Relaxed structures: TiNb2Mo5

The amount of Cr in TiNb2Mo5 was varied, by putting it in place of one Mo atom (next to 2 Mo, 4 Nb and 2 Ti) in cells of 32, 16 and 8 atoms. In each cell the atoms and the lattice relaxed.

TiNb2Mo5 (I4/mmm), relaxed in WC (Quantum ESPRESSO):
{"group": "I4/mmm", "cell": {"a": 6.331, "c": 6.332}, "sites": [["Mo", "2b", 0, 0, 0.5], ["Mo", "8f", 0.25, 0.25, 0.25], ["Nb", "4c", 0, 0.5, 0], ["Ti", "2a", 0, 0, 0]]}

Cr substituting for Mo (next to 2 Mo, 4 Nb and 2 Ti) in TiNb2Mo5 (I4/mmm), 5% Cr, relaxed in r2SCAN (our DFT code):
{"group": "C2/m", "cell": {"a": 15.548, "b": 8.978, "c": 8.992, "beta": 125.23}, "sites": [["Cr", "2a", 0, 0, 0], ["Mo", "2b", 0, 0.5, 0], ["Mo", "2c", 0, 0, 0.5], ["Mo", "2d", 0, 0.5, 0.5], ["Mo", "4e", 0.25, 0.25, 0], ["Mo", "4f", 0.25, 0.25, 0.5], ["Mo", "4i", 0.1235, 0, 0.8759], ["Mo", "4i", 0.125, 0.5, 0.3745], ["Mo", "4i", 0.2489, 0, 0.2489], ["Mo", "4i", 0.2499, 0.5, 0.25], ["Mo", "8j", 0, 0.2487, 0.751], ["Nb", "8j", 0.1239, 0.2475, 0.1241], ["Nb", "8j", 0.1253, 0.2497, 0.6254], ["Ti", "4i", 0.1241, 0, 0.3721], ["Ti", "4i", 0.1254, 0.5, 0.876]]}

Cr substituting for Mo (next to 2 Mo, 4 Nb and 2 Ti) in TiNb2Mo5 (I4/mmm), 5% Cr, relaxed in PBEsol (our DFT code):
{"group": "C2/m", "cell": {"a": 15.436, "b": 8.911, "c": 8.924, "beta": 125.24}, "sites": [["Cr", "2a", 0, 0, 0], ["Mo", "2b", 0, 0.5, 0], ["Mo", "2c", 0, 0, 0.5], ["Mo", "2d", 0, 0.5, 0.5], ["Mo", "4e", 0.25, 0.25, 0], ["Mo", "4f", 0.25, 0.25, 0.5], ["Mo", "4i", 0.1236, 0, 0.8759], ["Mo", "4i", 0.125, 0.5, 0.3745], ["Mo", "4i", 0.2488, 0, 0.2489], ["Mo", "4i", 0.2499, 0.5, 0.2499], ["Mo", "8j", 0, 0.2487, 0.249], ["Nb", "8j", 0.1239, 0.2476, 0.1241], ["Nb", "8j", 0.1252, 0.2497, 0.6254], ["Ti", "4i", 0.1242, 0, 0.3725], ["Ti", "4i", 0.1253, 0.5, 0.8759]]}

Cr substituting for Mo (next to 2 Mo, 4 Nb and 2 Ti) in TiNb2Mo5 (I4/mmm), 5% Cr, relaxed in HSE06 (our DFT code):
{"group": "C2/m", "cell": {"a": 15.478, "b": 8.935, "c": 8.952, "beta": 125.3}, "sites": [["Cr", "2d", 0, 0.5, 0.5], ["Mo", "2a", 0, 0, 0], ["Mo", "2b", 0, 0.5, 0], ["Mo", "2c", 0, 0, 0.5], ["Mo", "4e", 0.25, 0.25, 0], ["Mo", "4f", 0.25, 0.25, 0.5], ["Mo", "4i", 0.1236, 0.5, 0.3762], ["Mo", "4i", 0.1254, 0, 0.8745], ["Mo", "4i", 0.2495, 0.5, 0.7494], ["Mo", "4i", 0.25, 0.5, 0.2498], ["Mo", "8j", 0.0001, 0.2507, 0.2505], ["Nb", "8j", 0.1236, 0.253, 0.6236], ["Nb", "8j", 0.1254, 0.2507, 0.1252], ["Ti", "4i", 0.1232, 0.5, 0.8697], ["Ti", "4i", 0.1253, 0, 0.376]]}

Cr substituting for Mo (next to 2 Mo, 4 Nb and 2 Ti) in TiNb2Mo5 (I4/mmm), 10% Cr, relaxed in r2SCAN (our DFT code):
16
Lattice="-0.0081 -0.0081 -6.3379 0.0108 6.3367 0.0081 6.3367 0.0108 0.0081" pbc="T T T"
Ti 0 0 -6.33
Nb 3.144 0.009 -6.322
Nb 0.009 3.144 -6.322
Mo 3.153 3.153 -6.312
Cr 1.581 1.581 -4.749
Mo 4.749 1.586 -4.745
Mo 1.586 4.749 -4.745
Mo 4.755 4.755 -4.741
Mo 0.008 0.008 -3.186
Nb 3.153 0.018 -3.177
Nb 0.018 3.153 -3.177
Ti 3.161 3.161 -3.169
Mo 1.585 1.585 -1.58
Mo 4.753 1.59 -1.576
Mo 1.59 4.753 -1.576
Mo 4.759 4.759 -1.572

Cr substituting for Mo (next to 2 Mo, 4 Nb and 2 Ti) in TiNb2Mo5 (I4/mmm), 10% Cr, relaxed in PBEsol (our DFT code):
16
Lattice="-0.0076 -0.0076 -6.2908 0.0094 6.2906 0.0076 6.2906 0.0094 0.0076" pbc="T T T"
Ti 0 0 -6.284
Nb 3.122 0.008 -6.276
Nb 0.008 3.122 -6.276
Mo 3.131 3.131 -6.267
Cr 1.569 1.569 -4.714
Mo 4.715 1.574 -4.711
Mo 1.574 4.715 -4.711
Mo 4.719 4.719 -4.707
Mo 0.008 0.008 -3.162
Nb 3.13 0.017 -3.153
Nb 0.017 3.13 -3.153
Ti 3.139 3.139 -3.145
Mo 1.573 1.573 -1.569
Mo 4.718 1.578 -1.565
Mo 1.578 4.718 -1.565
Mo 4.723 4.723 -1.561

Cr substituting for Mo (next to 2 Mo, 4 Nb and 2 Ti) in TiNb2Mo5 (I4/mmm), 10% Cr, relaxed in HSE06 (our DFT code):
16
Lattice="-0.0036 -0.0036 -6.3058 0.0111 6.306 0.0036 6.306 0.0111 0.0036" pbc="T T T"
Ti 0.015 0.015 -6.285
Nb 3.135 0.018 -6.29
Nb 0.018 3.135 -6.29
Mo 3.143 3.143 -6.291
Cr 1.577 1.577 -4.728
Mo 4.73 1.582 -4.726
Mo 1.582 4.73 -4.726
Mo 4.735 4.735 -4.724
Mo 0.01 0.01 -3.164
Nb 3.135 0.018 -3.165
Nb 0.018 3.135 -3.165
Ti 3.138 3.138 -3.17
Mo 1.578 1.578 -1.575
Mo 4.731 1.584 -1.573
Mo 1.584 4.731 -1.573
Mo 4.737 4.737 -1.571

Cr substituting for Mo (next to 2 Mo, 4 Nb and 2 Ti) in TiNb2Mo5 (I4/mmm), 20% Cr, relaxed in r2SCAN (our DFT code):
8
Lattice="-3.1346 3.153 3.1541 3.153 -3.1346 3.1541 3.1533 3.1533 -3.1358" pbc="T T T"
Mo 1.577 1.577 -1.568
Ti 0 0 0
Nb 3.153 0.009 0.009
Nb 0.009 3.153 0.009
Mo 1.576 -1.567 1.577
Mo -1.567 1.576 1.577
Cr 1.586 1.586 1.586
Mo 0.009 0.009 3.154

Cr substituting for Mo (next to 2 Mo, 4 Nb and 2 Ti) in TiNb2Mo5 (I4/mmm), 20% Cr, relaxed in PBEsol (our DFT code):
8
Lattice="-3.1161 3.1314 3.1307 3.1314 -3.1161 3.1307 3.1283 3.1283 -3.1154" pbc="T T T"
Mo 1.564 1.564 -1.558
Ti 0 0 0
Nb 3.13 0.006 0.008
Nb 0.006 3.13 0.008
Mo 1.566 -1.558 1.565
Mo -1.558 1.566 1.565
Cr 1.572 1.572 1.573
Mo 0.008 0.008 3.131

Cr substituting for Mo (next to 2 Mo, 4 Nb and 2 Ti) in TiNb2Mo5 (I4/mmm), 20% Cr, relaxed in WC (Quantum ESPRESSO):
8
Lattice="-3.1185 3.1345 3.1364 3.1345 -3.1185 3.1364 3.1351 3.1351 -3.1204" pbc="T T T"
Mo 1.568 1.568 -1.56
Ti 0 0 0
Nb 3.135 0.008 0.008
Nb 0.008 3.135 0.008
Mo 1.567 -1.559 1.568
Mo -1.559 1.567 1.568
Cr 1.576 1.576 1.576
Mo 0.008 0.008 3.136

Cr substituting for Mo (next to 2 Mo, 4 Nb and 2 Ti) in TiNb2Mo5 (I4/mmm), 20% Cr, relaxed in HSE06 (our DFT code):
8
Lattice="-3.1088 3.1211 3.137 3.1211 -3.1088 3.137 3.1582 3.1582 -3.1248" pbc="T T T"
Mo 1.579 1.579 -1.562
Ti 0 0 0
Nb 3.14 0.025 0.006
Nb 0.025 3.14 0.006
Mo 1.561 -1.554 1.569
Mo -1.554 1.561 1.569
Cr 1.585 1.585 1.575
Mo 0.006 0.006 3.137
